Ga4Al4N3As5 (Pm)

Ga4Al4N3As5 was built from Ga4Al4P3As5 (Pm; itself made from GaAs by substitution) by replacing P by N.

The geometry is from PBEsol (420 eV cutoff) under symmetry constraints. Values from the machine-learned potential MACE-MPA-0 follow a separate relaxation.

Computing times, on virtual CPUs of a shared Intel Xeon (Granite Rapids) server
Method | k-points | One run
PBEsol | 4×8×2 | 3.2 min on 1 CPU
MACE-MPA-0 | n/a | under 1 s on 1 CPU
One run is the wall time to compute the 16-atom cell from scratch, at fixed geometry with those k-points, plus any analysis of its bands, orbitals and charges, which differs between methods.

The density of states is a broadened average over interpolated bands, and can be 20% or more from the value at the Fermi level itself.

The crystal is monoclinic (Pm). Its primitive cell in POSCAR format:
Ga4Al4N3As5
1.0
0 6.462 0.0157
3.6376 0 0
0 -0.0305 -11.9261
Al N Ga As
4 3 4 5
Direct
0.1719 0 0.2332
0.3953 0.5 0.9722
0.1033 0 0.7329
0.6956 0.5 0.7568
0.6717 0.5 0.4627
0.8117 0 0.696
0.6737 0.5 0.9179
0.37 0.5 0.4933
0.796 0 0.523
0.6824 0.5 0.2966
0.7904 0 0.9839
0.3775 0.5 0.1779
0.1513 0 0.4351
0.3324 0.5 0.6902
0.1572 0 0.9339
0.8196 0 0.1903

At 0 K, MACE-MPA-0 finds no imaginary vibration in a supercell of 64 atoms.

Property | Method and value
Formation energy (eV/atom) | PBEsol gives −0.321, MACE-MPA-0 gives −0.374
Volume per atom (Å³) | PBEsol gives 17.52, MACE-MPA-0 gives 18.11
Bulk modulus (GPa) | MACE-MPA-0 gives 73
Density of states within 0.4 eV of E_F (states/eV per atom) | PBEsol gives 0.09

It has no band gap in PBEsol.